Relaxed structures: ZrNi2

The amount of Sc in ZrNi2 was varied, by putting it in place of one Zr atom in cells of 24 and 12 atoms. In each cell the atoms and the lattice relaxed.

Sc substituting for Zr in ZrNi2 (Fd-3m), 12.5% Sc, relaxed in PBEsol (Quantum ESPRESSO):
{"group": "P-43m", "cell": {"a": 6.863}, "sites": [["Ni", "4e", 0.3751, 0.3751, 0.6249], ["Ni", "12i", 0.1255, 0.1255, 0.6244], ["Sc", "1a", 0, 0, 0], ["Zr", "3c", 0, 0.5, 0.5], ["Zr", "4e", 0.2476, 0.2476, 0.2476]]}

Sc substituting for Zr in ZrNi2 (Fd-3m), 25% Sc, relaxed in PBEsol (Quantum ESPRESSO):
{"group": "P-4m2", "cell": {"a": 4.845, "c": 6.859}, "sites": [["Ni", "4j", 0, 0.2508, 0.6243], ["Ni", "4k", 0.25, 0.5, 0.874], ["Sc", "1a", 0, 0, 0], ["Zr", "1c", 0.5, 0.5, 0.5], ["Zr", "2g", 0, 0.5, 0.2453]]}
